Relaxed structures: Ta3Mo2C5

Biaxial strain was applied to Ta3Mo2C5 in the (100) plane. Positive strain is tensile. Indices refer to the conventional cell of the ordered crystal (Immm). On the cubic axes of the simpler crystal in which Mo and Ta aren't told apart, (100) is of the type {110}. The atoms and the rest of the lattice relaxed, so that the only stress is the imposed one.

Ta3Mo2C5 (Immm), -1% biaxial strain in the (100) plane, relaxed in PBE:
{"group": "Immm", "cell": {"a": 3.145, "b": 4.393, "c": 15.578}, "sites": [["C", "2b", 0, 0.5, 0.5], ["C", "4j", 0, 0.5, 0.0993], ["C", "4j", 0, 0.5, 0.2989], ["Mo", "4i", 0, 0, 0.1013], ["Ta", "2c", 0, 0, 0.5], ["Ta", "4i", 0, 0, 0.3014]]}

Ta3Mo2C5 (Immm), +1% biaxial strain in the (100) plane, relaxed in PBE:
{"group": "Immm", "cell": {"a": 3.104, "b": 4.481, "c": 15.893}, "sites": [["C", "2b", 0, 0.5, 0.5], ["C", "4j", 0, 0.5, 0.0994], ["C", "4j", 0, 0.5, 0.2988], ["Mo", "4i", 0, 0, 0.1017], ["Ta", "2c", 0, 0, 0.5], ["Ta", "4i", 0, 0, 0.3015]]}

Ta3Mo2C5 (Immm), +2% biaxial strain in the (100) plane, relaxed in PBE:
{"group": "Immm", "cell": {"a": 3.086, "b": 4.526, "c": 16.05}, "sites": [["C", "2b", 0, 0.5, 0.5], ["C", "4j", 0, 0.5, 0.0994], ["C", "4j", 0, 0.5, 0.2988], ["Mo", "4i", 0, 0, 0.1018], ["Ta", "2c", 0, 0, 0.5], ["Ta", "4i", 0, 0, 0.3017]]}

Ta3Mo2C5 (Immm), +2% biaxial strain in the (100) plane, other dimensions held, relaxed in PBE:
{"group": "Immm", "cell": {"a": 3.123, "b": 4.526, "c": 16.05}, "sites": [["C", "2b", 0, 0.5, 0.5], ["C", "4j", 0, 0.5, 0.0994], ["C", "4j", 0, 0.5, 0.2986], ["Mo", "4i", 0, 0, 0.1019], ["Ta", "2c", 0, 0, 0.5], ["Ta", "4i", 0, 0, 0.3016]]}
